Relaxed structures: GaAl3O6

In GaAl3O6, a fraction x of the Al atoms was replaced by In. Every composition used one cell of 10 atoms with 3 of these sites, and the atoms and the lattice relaxed.

GaAl2InO6 (Pm), relaxed in PBEsol (VASP):
{"group": "Pm", "cell": {"a": 5.54, "b": 3.139, "c": 6.179, "beta": 107.82}, "sites": [["Al", "1b", 0.305, 0.5, 0.4198], ["Al", "1b", 0.8069, 0.5, 0.914], ["Ga", "1a", 0.3086, 0, 0.9229], ["In", "1a", 0.805, 0, 0.4201], ["O", "1a", 0.2195, 0, 0.5876], ["O", "1a", 0.3863, 0, 0.2542], ["O", "1a", 0.9575, 0, 0.8912], ["O", "1b", 0.4968, 0.5, 0.9434], ["O", "1b", 0.6592, 0.5, 0.587], ["O", "1b", 0.9493, 0.5, 0.2419]]}

GaAlIn2O6 (Pm), relaxed in PBEsol (VASP):
{"group": "Pm", "cell": {"a": 5.826, "b": 3.227, "c": 6.382, "beta": 107.42}, "sites": [["Al", "1a", 0.8034, 0, 0.4162], ["Ga", "1a", 0.3093, 0, 0.9158], ["In", "1b", 0.3029, 0.5, 0.4199], ["In", "1b", 0.8071, 0.5, 0.9204], ["O", "1a", 0.0249, 0, 0.9687], ["O", "1a", 0.1519, 0, 0.571], ["O", "1a", 0.4576, 0, 0.2548], ["O", "1b", 0.4413, 0.5, 0.8738], ["O", "1b", 0.7132, 0.5, 0.5756], ["O", "1b", 0.8823, 0.5, 0.2658]]}

GaIn3O6 (Pm), relaxed in PBEsol (VASP):
{"group": "Pm", "cell": {"a": 5.913, "b": 3.401, "c": 6.512, "beta": 107.61}, "sites": [["Ga", "1a", 0.3065, 0, 0.9192], ["In", "1a", 0.8129, 0, 0.4328], ["In", "1b", 0.3081, 0.5, 0.4183], ["In", "1b", 0.8016, 0.5, 0.9232], ["O", "1a", 0.2047, 0, 0.5883], ["O", "1a", 0.4183, 0, 0.2429], ["O", "1a", 0.9883, 0, 0.9026], ["O", "1b", 0.4463, 0.5, 0.9122], ["O", "1b", 0.6881, 0.5, 0.5793], ["O", "1b", 0.9192, 0.5, 0.2632]]}
